Computed properties of Li2SrSiS4 (I-42m)

Li2SrSiS4 was built from Li2RaSiS4 (I-42m; itself a constructed crystal) by replacing Ra by Sr.

Structure relaxed by r2SCAN in our DFT code. Also run on that structure: the hybrid HSE06 (VASP). Relaxed separately: PBEsol (our DFT code).

Computing times, on virtual CPUs of a shared AMD EPYC server
Method | k-points | One run
r2SCAN (our DFT code) | 5×5×5 | 34 s on 1 CPU
PBEsol (our DFT code) | 5×5×5 | 22 s on 1 CPU
TASK (VASP) | 5×5×5 | not given
HISS (our DFT code) | 3×3×3 | 60 s on 1 CPU
HSE06 (VASP) | 3×3×3 | not given
One run is the wall time to compute the 8-atom cell from scratch, at fixed geometry with those k-points, plus any analysis of its bands, orbitals and charges, which differs between methods.

The formation energy's elemental references include the S8 molecule.

data_Li2SrSiS4
_symmetry_space_group_name_H-M 'I-42m'
_symmetry_Int_Tables_number 121
_cell_length_a 6.495
_cell_length_b 6.495
_cell_length_c 7.768
_cell_angle_alpha 90
_cell_angle_beta 90
_cell_angle_gamma 90
loop_
_atom_site_label
_atom_site_fract_x
_atom_site_fract_y
_atom_site_fract_z
Li1 0 0.5 0.25
Si1 0 0 0.5
S1 0.1904 0.1904 0.3435
Sr1 0 0 0

Band gap (eV): r2SCAN gives 3.19, HSE06 gives 3.80, PBEsol gives 2.57
Formation energy (eV/atom): r2SCAN gives −1.599, PBEsol gives −1.428
Volume per atom (Å³): r2SCAN gives 20.48, PBEsol gives 19.85
Mean static permittivity: r2SCAN gives 8.8, PBEsol gives 9.4
Bulk modulus (GPa): PBEsol gives 46

In r2SCAN the gap is direct; the valence edge is mainly S p.

The measured lattice constant a is 6.469 Å at 296 K (Yang et al., 2019), while r2SCAN gives 6.495 Å. The measured lattice constant c is 7.689 Å at 296 K (Yang et al., 2019), while r2SCAN gives 7.768 Å. The measured band gap is 3.94 eV at 295 K (Yang et al., 2019), while HSE06 gives 3.80 eV.

At 0 K, r2SCAN finds no imaginary vibration at the zone centre.